Relaxed structures: Cd3HgTe4

Hydrostatic pressure was applied to Cd3HgTe4. The atoms and the lattice relaxed at each pressure.

Cd3HgTe4 (R3m), relaxed in HSE12 (our DFT code):
{"group": "R3m", "cell": {"a": 4.632, "c": 45.366}, "sites": [["Cd", "3a", 0, 0, 0.2501], ["Cd", "3a", 0, 0, 0.5], ["Cd", "3a", 0, 0, 0.75], ["Hg", "3a", 0, 0, 0], ["Te", "3a", 0, 0, 0.1875], ["Te", "3a", 0, 0, 0.4374], ["Te", "3a", 0, 0, 0.6874], ["Te", "3a", 0, 0, 0.9375]]}

Cd3HgTe4 (R3m), relaxed in LDA (CP2K):
{"group": "R3m", "cell": {"a": 4.568, "c": 44.685}, "sites": [["Cd", "3a", 0, 0, 0.25], ["Cd", "3a", 0, 0, 0.5], ["Cd", "3a", 0, 0, 0.7501], ["Hg", "3a", 0, 0, 0], ["Te", "3a", 0, 0, 0.1874], ["Te", "3a", 0, 0, 0.4375], ["Te", "3a", 0, 0, 0.6876], ["Te", "3a", 0, 0, 0.9373]]}

Cd3HgTe4 (R3m), at 0.5 GPa, relaxed in HSE06 (our DFT code):
{"group": "R3m", "cell": {"a": 4.623, "c": 45.262}, "sites": [["Cd", "3a", 0, 0, 0.2501], ["Cd", "3a", 0, 0, 0.5], ["Cd", "3a", 0, 0, 0.75], ["Hg", "3a", 0, 0, 0], ["Te", "3a", 0, 0, 0.1875], ["Te", "3a", 0, 0, 0.4374], ["Te", "3a", 0, 0, 0.6875], ["Te", "3a", 0, 0, 0.9375]]}

Cd3HgTe4 (R3m), at 0.5 GPa, relaxed in PBEsol (our DFT code):
{"group": "R3m", "cell": {"a": 4.577, "c": 44.772}, "sites": [["Cd", "3a", 0, 0, 0.2498], ["Cd", "3a", 0, 0, 0.5], ["Cd", "3a", 0, 0, 0.75], ["Hg", "3a", 0, 0, 0], ["Te", "3a", 0, 0, 0.0627], ["Te", "3a", 0, 0, 0.3124], ["Te", "3a", 0, 0, 0.5625], ["Te", "3a", 0, 0, 0.8126]]}

Cd3HgTe4 (R3m), at 0.5 GPa, relaxed in r2SCAN (our DFT code):
{"group": "R3m", "cell": {"a": 4.623, "c": 45.235}, "sites": [["Cd", "3a", 0, 0, 0.2499], ["Cd", "3a", 0, 0, 0.5], ["Cd", "3a", 0, 0, 0.7499], ["Hg", "3a", 0, 0, 0], ["Te", "3a", 0, 0, 0.0627], ["Te", "3a", 0, 0, 0.3124], ["Te", "3a", 0, 0, 0.5625], ["Te", "3a", 0, 0, 0.8126]]}

Cd3HgTe4 (R3m), at 0.5 GPa, relaxed in HSE12 (our DFT code):
{"group": "R3m", "cell": {"a": 4.614, "c": 45.187}, "sites": [["Cd", "3a", 0, 0, 0.25], ["Cd", "3a", 0, 0, 0.5], ["Cd", "3a", 0, 0, 0.7499], ["Hg", "3a", 0, 0, 0], ["Te", "3a", 0, 0, 0.0625], ["Te", "3a", 0, 0, 0.3126], ["Te", "3a", 0, 0, 0.5626], ["Te", "3a", 0, 0, 0.8125]]}

Cd3HgTe4 (R3m), at 1 GPa, relaxed in HSE06 (our DFT code):
{"group": "R3m", "cell": {"a": 4.606, "c": 45.086}, "sites": [["Cd", "3a", 0, 0, 0.25], ["Cd", "3a", 0, 0, 0.5], ["Cd", "3a", 0, 0, 0.7499], ["Hg", "3a", 0, 0, 0], ["Te", "3a", 0, 0, 0.0626], ["Te", "3a", 0, 0, 0.3125], ["Te", "3a", 0, 0, 0.5626], ["Te", "3a", 0, 0, 0.8125]]}

Cd3HgTe4 (R3m), at 1 GPa, relaxed in PBEsol (our DFT code):
{"group": "R3m", "cell": {"a": 4.56, "c": 44.606}, "sites": [["Cd", "3a", 0, 0, 0.25], ["Cd", "3a", 0, 0, 0.5], ["Cd", "3a", 0, 0, 0.7502], ["Hg", "3a", 0, 0, 0], ["Te", "3a", 0, 0, 0.1874], ["Te", "3a", 0, 0, 0.4375], ["Te", "3a", 0, 0, 0.6877], ["Te", "3a", 0, 0, 0.9373]]}

Cd3HgTe4 (R3m), at 1 GPa, relaxed in r2SCAN (our DFT code):
{"group": "R3m", "cell": {"a": 4.606, "c": 45.064}, "sites": [["Cd", "3a", 0, 0, 0.2499], ["Cd", "3a", 0, 0, 0.5], ["Cd", "3a", 0, 0, 0.7499], ["Hg", "3a", 0, 0, 0], ["Te", "3a", 0, 0, 0.0627], ["Te", "3a", 0, 0, 0.3124], ["Te", "3a", 0, 0, 0.5625], ["Te", "3a", 0, 0, 0.8126]]}

Cd3HgTe4 (R3m), at 1 GPa, relaxed in HSE12 (our DFT code):
{"group": "R3m", "cell": {"a": 4.597, "c": 45.016}, "sites": [["Cd", "3a", 0, 0, 0.25], ["Cd", "3a", 0, 0, 0.5], ["Cd", "3a", 0, 0, 0.7499], ["Hg", "3a", 0, 0, 0], ["Te", "3a", 0, 0, 0.0625], ["Te", "3a", 0, 0, 0.3125], ["Te", "3a", 0, 0, 0.5626], ["Te", "3a", 0, 0, 0.8125]]}

Cd3HgTe4 (R3m), at 2 GPa, relaxed in HSE06 (our DFT code):
{"group": "R3m", "cell": {"a": 4.573, "c": 44.76}, "sites": [["Cd", "3a", 0, 0, 0.2501], ["Cd", "3a", 0, 0, 0.5], ["Cd", "3a", 0, 0, 0.7501], ["Hg", "3a", 0, 0, 0], ["Te", "3a", 0, 0, 0.1875], ["Te", "3a", 0, 0, 0.4374], ["Te", "3a", 0, 0, 0.6875], ["Te", "3a", 0, 0, 0.9374]]}

Cd3HgTe4 (R3m), at 2 GPa, relaxed in PBEsol (our DFT code):
{"group": "R3m", "cell": {"a": 4.529, "c": 44.295}, "sites": [["Cd", "3a", 0, 0, 0.2498], ["Cd", "3a", 0, 0, 0.5], ["Cd", "3a", 0, 0, 0.75], ["Hg", "3a", 0, 0, 0], ["Te", "3a", 0, 0, 0.0628], ["Te", "3a", 0, 0, 0.3123], ["Te", "3a", 0, 0, 0.5625], ["Te", "3a", 0, 0, 0.8126]]}

Cd3HgTe4 (R3m), at 2 GPa, relaxed in r2SCAN (our DFT code):
{"group": "R3m", "cell": {"a": 4.574, "c": 44.738}, "sites": [["Cd", "3a", 0, 0, 0.2501], ["Cd", "3a", 0, 0, 0.5], ["Cd", "3a", 0, 0, 0.7501], ["Hg", "3a", 0, 0, 0], ["Te", "3a", 0, 0, 0.1874], ["Te", "3a", 0, 0, 0.4375], ["Te", "3a", 0, 0, 0.6876], ["Te", "3a", 0, 0, 0.9373]]}

Cd3HgTe4 (R3m), at 2 GPa, relaxed in HSE12 (our DFT code):
{"group": "R3m", "cell": {"a": 4.566, "c": 44.7}, "sites": [["Cd", "3a", 0, 0, 0.2501], ["Cd", "3a", 0, 0, 0.5], ["Cd", "3a", 0, 0, 0.75], ["Hg", "3a", 0, 0, 0], ["Te", "3a", 0, 0, 0.1875], ["Te", "3a", 0, 0, 0.4374], ["Te", "3a", 0, 0, 0.6875], ["Te", "3a", 0, 0, 0.9374]]}

Cd3HgTe4 (R3m), at 2 GPa, relaxed in LDA (CP2K):
{"group": "R3m", "cell": {"a": 4.508, "c": 44.093}, "sites": [["Cd", "3a", 0, 0, 0.25], ["Cd", "3a", 0, 0, 0.5], ["Cd", "3a", 0, 0, 0.7502], ["Hg", "3a", 0, 0, 0], ["Te", "3a", 0, 0, 0.1874], ["Te", "3a", 0, 0, 0.4375], ["Te", "3a", 0, 0, 0.6877], ["Te", "3a", 0, 0, 0.9373]]}
